Relaxed structures: TiO2

In TiO2, one Ti atom in 8 was replaced by Nb or Er. All runs used one cell of 24 atoms, in which the atoms and the lattice relaxed.

Nb substituting for Ti in TiO2 (Pnma), 1 in 8, spin-polarized, relaxed in PBEsol:
24
Lattice="-6.02 3.8063 -0.0009 6.02 3.8063 0.0009 -0.0017 3.8063 -8.8713" pbc="T T T"
O -2.999 8.564 -8.111
O 3.022 8.564 -8.095
Ti 3.028 6.631 -7.616
Ti -2.992 6.691 -7.617
O 1.548 6.63 -6.603
O 4.535 6.629 -6.643
O -4.472 6.692 -6.604
O -1.485 6.693 -6.644
Ti 0.018 2.855 -5.63
Ti 0.018 6.661 -5.63
O -0.049 4.758 -5.213
O 0.074 8.564 -5.211
O -0.011 2.855 -3.675
O -0.011 6.661 -3.675
Ti -0.079 4.758 -3.28
Ti 0.041 8.564 -3.279
O -1.568 4.758 -2.265
O 4.491 4.758 -2.291
O -4.525 4.758 -2.214
O 1.455 4.758 -2.237
Ti -3.029 4.758 -1.206
Nb 2.991 4.758 -1.225
O -3.02 2.858 -0.747
O 3 2.851 -0.746

Er substituting for Ti in TiO2 (Pnma), 1 in 8, spin-polarized, relaxed in PBEsol:
24
Lattice="-6.0356 3.7811 -0.0414 6.0356 3.7811 0.0414 -0.0632 3.7811 -9.0898" pbc="T T T"
O -2.814 8.508 -8.289
O 3.131 8.508 -8.18
Ti -3.034 6.647 -7.8
Ti 3.002 6.587 -7.759
O 1.512 6.542 -6.794
O -1.524 6.646 -6.762
O -4.524 6.692 -6.835
O 4.512 6.587 -6.72
Ti -0.024 2.833 -5.793
Ti -0.024 6.62 -5.793
O -0.036 4.726 -5.359
O 0.159 8.508 -5.37
O -0.168 2.826 -3.848
O -0.168 6.627 -3.848
Ti -0.168 4.726 -3.396
Ti 0.086 8.508 -3.382
O 1.348 4.726 -2.537
O -4.448 4.726 -2.432
O 4.706 4.726 -2.263
O -1.576 4.726 -2.19
Er 2.954 4.726 -1.254
Ti -3.069 4.726 -1.216
O 2.722 2.748 -0.608
O -3.314 2.924 -0.649
